Relaxed structures: PbSe

In PbSe, one Se atom in 16 was replaced by S, Cl or As. All runs used one cell of 32 atoms, in which the atoms and the lattice relaxed.

S substituting for Se in PbSe (Fm-3m), 1 in 16, relaxed in PBEsol (VASP):
{"group": "Im-3m", "cell": {"a": 12.184}, "sites": [["Pb", "8c", 0.25, 0.25, 0.25], ["Pb", "12d", 0, 0.25, 0.5], ["Pb", "12e", 0, 0, 0.246], ["S", "2a", 0, 0, 0], ["Se", "6b", 0, 0, 0.5], ["Se", "24h", 0, 0.2498, 0.2498]]}

Cl substituting for Se in PbSe (Fm-3m), 1 in 16, relaxed in PBEsol (VASP):
{"group": "Im-3m", "cell": {"a": 12.217}, "sites": [["Cl", "2a", 0, 0, 0], ["Pb", "8c", 0.25, 0.25, 0.25], ["Pb", "12d", 0, 0.25, 0.5], ["Pb", "12e", 0, 0, 0.2566], ["Se", "6b", 0, 0, 0.5], ["Se", "24h", 0, 0.2497, 0.2497]]}

As substituting for Se in PbSe (Fm-3m), 1 in 16, relaxed in PBEsol (VASP):
{"group": "Im-3m", "cell": {"a": 12.176}, "sites": [["As", "2a", 0, 0, 0], ["Pb", "8c", 0.25, 0.25, 0.25], ["Pb", "12d", 0, 0.25, 0.5], ["Pb", "12e", 0, 0, 0.2449], ["Se", "6b", 0, 0, 0.5], ["Se", "24h", 0, 0.2503, 0.2503]]}
